Relaxed structures: KCNS

In KCNS, every S atom was replaced by O, Se or Te. Each began in the structure of KCNS, and the atoms and the lattice relaxed within its symmetry.

KCNO (Pbcm), relaxed in PBEsol (VASP):
{"group": "Pbcm", "cell": {"a": 6.018, "b": 6.077, "c": 6.98}, "sites": [["C", "4d", 0.2507, 0.7453, 0.75], ["K", "4c", 0.236, 0.25, 0], ["N", "4d", 0.1125, 0.6037, 0.75], ["O", "4d", 0.3939, 0.6108, 0.25]]}

KCNSe (Pbcm), relaxed in PBEsol (VASP):
{"group": "Pbcm", "cell": {"a": 6.885, "b": 6.697, "c": 7.663}, "sites": [["C", "4d", 0.2262, 0.6996, 0.75], ["K", "4c", 0.1856, 0.25, 0], ["N", "4d", 0.1073, 0.5707, 0.75], ["Se", "4d", 0.4018, 0.6037, 0.25]]}
